Relaxed structures: Hf2TiVO8

In Hf2TiVO8, every V atom was replaced by Nb or Mo. Each began in the structure of Hf2TiVO8, and the atoms and the lattice relaxed within its symmetry.

Hf2TiVO8 (Cm), spin-polarized, relaxed in PBEsol (VASP):
{"group": "Cm", "cell": {"a": 12.59, "b": 3.849, "c": 6.711, "beta": 106.83}, "sites": [["Hf", "2a", 0.3013, 0.5, 0.7036], ["Hf", "2a", 0.3983, 0.5, 0.2895], ["O", "2a", 0.067, 0, 0.3846], ["O", "2a", 0.1346, 0.5, 0.7194], ["O", "2a", 0.1392, 0, 0.0148], ["O", "2a", 0.2336, 0.5, 0.3467], ["O", "2a", 0.2563, 0, 0.6477], ["O", "2a", 0.3508, 0, 0.301], ["O", "2a", 0.3777, 0.5, 0.994], ["O", "2a", 0.4487, 0.5, 0.6312], ["Ti", "2a", 0.1003, 0, 0.6948], ["V", "2a", 0.1922, 0, 0.2728]]}

Hf2TiVO8 (Cm), spin-polarized, relaxed in PW91 (SIESTA):
{"group": "Cm", "cell": {"a": 12.744, "b": 3.887, "c": 6.809, "beta": 106.81}, "sites": [["Hf", "2a", 0.3023, 0.5, 0.7061], ["Hf", "2a", 0.3983, 0.5, 0.2879], ["O", "2a", 0.0668, 0, 0.3862], ["O", "2a", 0.1345, 0.5, 0.719], ["O", "2a", 0.1378, 0, 0.0155], ["O", "2a", 0.2342, 0.5, 0.3482], ["O", "2a", 0.2567, 0, 0.6524], ["O", "2a", 0.3502, 0, 0.2981], ["O", "2a", 0.3786, 0.5, 0.9946], ["O", "2a", 0.4491, 0.5, 0.6313], ["Ti", "2a", 0.0996, 0, 0.6908], ["V", "2a", 0.1921, 0, 0.2698]]}

Hf2TiNbO8 (Cm), spin-polarized, relaxed in PW91 (SIESTA):
{"group": "Cm", "cell": {"a": 12.949, "b": 3.925, "c": 6.93, "beta": 107.35}, "sites": [["Hf", "2a", 0.3039, 0.5, 0.7162], ["Hf", "2a", 0.4001, 0.5, 0.2958], ["Nb", "2a", 0.1894, 0, 0.2773], ["O", "2a", 0.0635, 0, 0.3793], ["O", "2a", 0.1345, 0, 0.0006], ["O", "2a", 0.1394, 0.5, 0.7103], ["O", "2a", 0.2349, 0.5, 0.3413], ["O", "2a", 0.26, 0, 0.6415], ["O", "2a", 0.3544, 0, 0.2994], ["O", "2a", 0.3742, 0.5, 0.0021], ["O", "2a", 0.4461, 0.5, 0.6296], ["Ti", "2a", 0.0996, 0, 0.7066]]}

Hf2TiMoO8 (Cm), relaxed in PW91 (SIESTA):
{"group": "Cm", "cell": {"a": 12.898, "b": 3.921, "c": 6.882, "beta": 107.69}, "sites": [["Hf", "2a", 0.3026, 0.5, 0.7104], ["Hf", "2a", 0.3989, 0.5, 0.2931], ["Mo", "2a", 0.1896, 0, 0.2791], ["O", "2a", 0.0636, 0, 0.3819], ["O", "2a", 0.1376, 0, 0.0008], ["O", "2a", 0.1384, 0.5, 0.7111], ["O", "2a", 0.2355, 0.5, 0.3397], ["O", "2a", 0.2585, 0, 0.6393], ["O", "2a", 0.3534, 0, 0.3049], ["O", "2a", 0.3747, 0.5, 0.9986], ["O", "2a", 0.4477, 0.5, 0.6328], ["Ti", "2a", 0.0997, 0, 0.7082]]}
